Relaxed structures from a DFT study of SnO2 (P42/mnm) with Bi on 6.25% of the Sn sites (1.7×10²¹ cm⁻³); periodic array of neutral dopants, at the undoped r2SCAN lattice

They can include metastable forms, forms that only their symmetry keeps from distorting, and reference structures, such as a clean host or a free molecule. Many lattices were held, and may come from another functional.

A doped cell (BiSn15O32, net moment 0.9 μB), relaxed in r2SCAN on the undoped crystal's lattice:
{"group": "Fmmm", "cell": {"a": 12.804, "b": 13.461, "c": 13.461}, "sites": [["Bi", "4a", 0, 0, 0], ["O", "8i", 0, 0, 0.1602], ["O", "8i", 0, 0, 0.3495], ["O", "16j", 0.25, 0.25, 0.0977], ["O", "16m", 0, 0.2475, 0.0968], ["O", "16n", 0.2488, 0, 0.1528], ["O", "16o", 0.1239, 0.0971, 0.5], ["O", "16o", 0.1334, 0.1004, 0], ["O", "32p", 0.125, 0.1529, 0.2517], ["Sn", "4b", 0, 0, 0.5], ["Sn", "8c", 0, 0.25, 0.25], ["Sn", "8f", 0.25, 0.25, 0.25], ["Sn", "8g", 0.2472, 0, 0.5], ["Sn", "16n", 0.1258, 0, 0.2534], ["Sn", "16o", 0.1257, 0.2485, 0.5]]}
